Relaxed structures: SiO2

Biaxial strain was applied to SiO2 in the (0001) plane. Positive strain is tensile. The atoms and the rest of the lattice relaxed, so that the only stress is the imposed one.

SiO2 (P3221), -2% biaxial strain in the (0001) plane, relaxed in PBEsol (VASP):
{"group": "P3_221", "cell": {"a": 4.859, "c": 5.473}, "sites": [["O", "6c", 0.1327, 0.7231, 0.5541], ["Si", "3a", 0, 0.4649, "1/3"]]}

SiO2 (P3221), -1% biaxial strain in the (0001) plane, relaxed in PBEsol (VASP):
{"group": "P3_221", "cell": {"a": 4.909, "c": 5.464}, "sites": [["O", "6c", 0.1397, 0.7283, 0.5507], ["Si", "3a", 0, 0.4677, "1/3"]]}

SiO2 (P3221), +1% biaxial strain in the (0001) plane, relaxed in PBEsol (VASP):
{"group": "P3_221", "cell": {"a": 5.008, "c": 5.446}, "sites": [["O", "6c", 0.1549, 0.7403, 0.5422], ["Si", "3a", 0, 0.4742, "1/3"]]}

SiO2 (P3221), +2% biaxial strain in the (0001) plane, relaxed in PBEsol (VASP):
{"group": "P3_221", "cell": {"a": 5.058, "c": 5.439}, "sites": [["O", "6c", 0.1636, 0.7476, 0.5366], ["Si", "3a", 0, 0.4781, "1/3"]]}

SiO2 (P3221), +2% biaxial strain in the (0001) plane, other dimensions held, relaxed in PBEsol (VASP):
{"group": "P3_221", "cell": {"a": 5.058, "c": 5.453}, "sites": [["O", "6c", 0.1648, 0.7488, 0.5355], ["Si", "3a", 0, 0.4787, "1/3"]]}
